Crystal record: TiNb2Ru4Al (R3m)

This crystal was derived from TiNb2Ru4Al (R-3m; itself made from TiNbRu2 by substitution) by rearranging the Ti and Nb atoms into a pattern of space group R3m.

r2SCAN: meta-GGA DFT (our DFT code), gave the structure
HSE06: hybrid DFT (our DFT code), at the r2SCAN geometry
PBEsol: plane-wave DFT (our DFT code), relaxed for itself

Computing times, on virtual CPUs of a shared AMD EPYC server
Method | k-points | One run
r2SCAN (our DFT code) | 8×8×8 | 2.3 min on 2 CPUs
r2SCAN (VASP) | 8×8×8 | not given
PBEsol (our DFT code) | 8×8×8 | 2.5 min on 1 CPU
r2SCAN+SOC (our DFT code) | 8×8×8 | 2.5 min on 6 CPUs
HSE06 (our DFT code) | 8×8×8 | 1.8 min on 16 CPUs
One run is the wall time to compute the 16-atom cell from scratch, at fixed geometry with those k-points, plus any analysis of its bands, orbitals and charges, which differs between methods.

HSE06 tends to make a metal's bands too wide and its moments too large, so a GGA is often nearer to measurement. The density of states is a broadened average over interpolated bands, and can be 20% or more from the value at the Fermi level itself.

Trigonal, R3m (No. 160, hexagonal axes), with a = 4.367 Å, c = 43.070 Å
Al 3a (0, 0, 0.9988), 3a (0, 0, 0.5020)
Ti 3a (0, 0, 0.2487), 3a (0, 0, 0.8741)
Nb 3a (0, 0, 0.7504), 3a (0, 0, 0.3735), 3a (0, 0, 0.6249), 3a (0, 0, 0.1274)
Ru 3a (0, 0, 0.1885), 3a (0, 0, 0.6867), 3a (0, 0, 0.5628), 3a (0, 0, 0.0615), 3a (0, 0, 0.9366), 3a (0, 0, 0.4389), 3a (0, 0, 0.3117), 3a (0, 0, 0.8136)

At 0 K, PBEsol finds no imaginary vibration at the zone centre, though the machine-learned potential SevenNet-l3i5 finds a vibration that is very soft or unstable. In r2SCAN another ordering, of space group R-3m, lies 11 meV/atom lower.

Method | Formation energy (eV/atom) | Volume per atom (Å³) | Density of states within 0.4 eV of E_F (states/eV per atom)
r2SCAN | −0.639 | 14.82 | 0.55
HSE06 | n/a | n/a | 0.37
PBEsol | −0.548 | 14.58 | 0.58

It has no band gap in r2SCAN, and the states at the Fermi level are mainly Ru d and Nb d. It has none in HSE06 either.